Relaxed structures: In2SbBi

One point defect at a time was put into In2SbBi: Bi-on-In antisite; In-on-Sb antisite; F interstitial. The perfect cell has 32 atoms. Its lattice was held, and the atoms relaxed.

A neutral Bi-on-In antisite in In2SbBi (P4mm), 32-atom cell, relaxed in PBE+D3(BJ) (Quantum ESPRESSO):
32
Lattice="0 9.7329 0 -9.7329 0 0 4.8665 4.8665 9.6247" pbc="T T T"
In -4.821 2.478 0.023
In -0.045 2.478 0.023
In -2.433 4.866 0.014
In -4.821 7.255 0.023
In -0.045 7.255 0.023
Bi -7.3 9.733 0.043
In -2.433 9.733 0.12
Sb -7.3 2.524 1.834
Sb -7.3 7.209 1.834
Sb -2.433 2.458 1.878
Sb -2.433 7.275 1.878
Bi -4.854 4.866 2.917
Bi -0.013 4.866 2.917
Bi -4.85 9.733 2.937
Bi -0.016 9.733 2.937
In 2.433 4.866 4.818
In -4.866 7.295 4.833
In 0 7.295 4.833
In -7.3 9.733 4.804
In -2.433 9.733 4.837
In -4.866 12.171 4.833
In 0 12.171 4.833
In -2.433 4.866 4.869
Sb -2.433 7.31 6.648
Sb -2.433 12.156 6.648
Sb 2.433 7.295 6.658
Sb 2.433 12.171 6.658
Bi -4.889 9.733 7.701
Bi 0.022 9.733 7.701
Bi -4.947 4.866 7.751
Bi 0.08 4.866 7.751
In -2.433 9.733 9.548

A neutral In-on-Sb antisite in In2SbBi (P4mm), 32-atom cell, relaxed in PBE+D3(BJ) (Quantum ESPRESSO):
{"group": "I4mm", "cell": {"a": 9.733, "c": 19.249}, "sites": [["Bi", "8c", 0.2486, 0.2486, 0.6491], ["Bi", "8c", 0.2495, 0.2495, 0.3993], ["In", "2a", 0, 0, 0.3676], ["In", "8d", 0, 0.2413, 0.2528], ["In", "8d", 0, 0.2505, 0.5013], ["In", "8d", 0, 0.2512, 0.0002], ["In", "8d", 0, 0.2527, 0.7499], ["Sb", "2a", 0, 0, 0.0962], ["Sb", "2a", 0, 0, 0.5985], ["Sb", "2a", 0, 0, 0.8421], ["Sb", "4b", 0, 0.5, 0.0975], ["Sb", "4b", 0, 0.5, 0.3453]]}

A neutral F interstitial in In2SbBi (P4mm), 32-atom cell, relaxed in PBE+D3(BJ) (Quantum ESPRESSO):
33
Lattice="0 9.7329 0 -9.7329 0 0 4.8665 4.8665 9.6247" pbc="T T T"
In -2.42 4.937 0.03
In -0.071 7.287 0.03
In -0.025 2.428 0.135
In -7.294 4.891 0.135
In -4.859 7.303 0.122
In -2.437 9.725 0.122
F -6.366 1.499 0.832
Sb -2.526 2.477 1.869
Sb -2.462 7.329 1.913
Sb -7.344 7.393 1.869
Sb -7.744 2.877 2.297
Bi -4.905 4.847 2.934
Bi -4.882 9.749 2.947
Bi 0.019 9.772 2.934
Bi -0.151 5.017 2.988
In -4.844 7.324 4.811
In -2.457 9.71 4.811
In 2.434 9.801 4.847
In -4.935 12.165 4.847
In 2.405 4.954 4.902
In -0.087 12.195 4.902
In -2.531 4.816 4.956
In 0.051 7.398 4.956
Sb -2.422 7.288 6.67
Sb 2.521 7.407 6.693
Sb -2.541 12.079 6.693
Sb 2.393 12.206 6.694
Bi 0.076 4.79 7.669
Bi -4.964 4.945 7.754
Bi -4.837 9.704 7.788
Bi -0.079 9.83 7.754
In 0.283 7.296 9.349
In -2.43 14.317 9.349
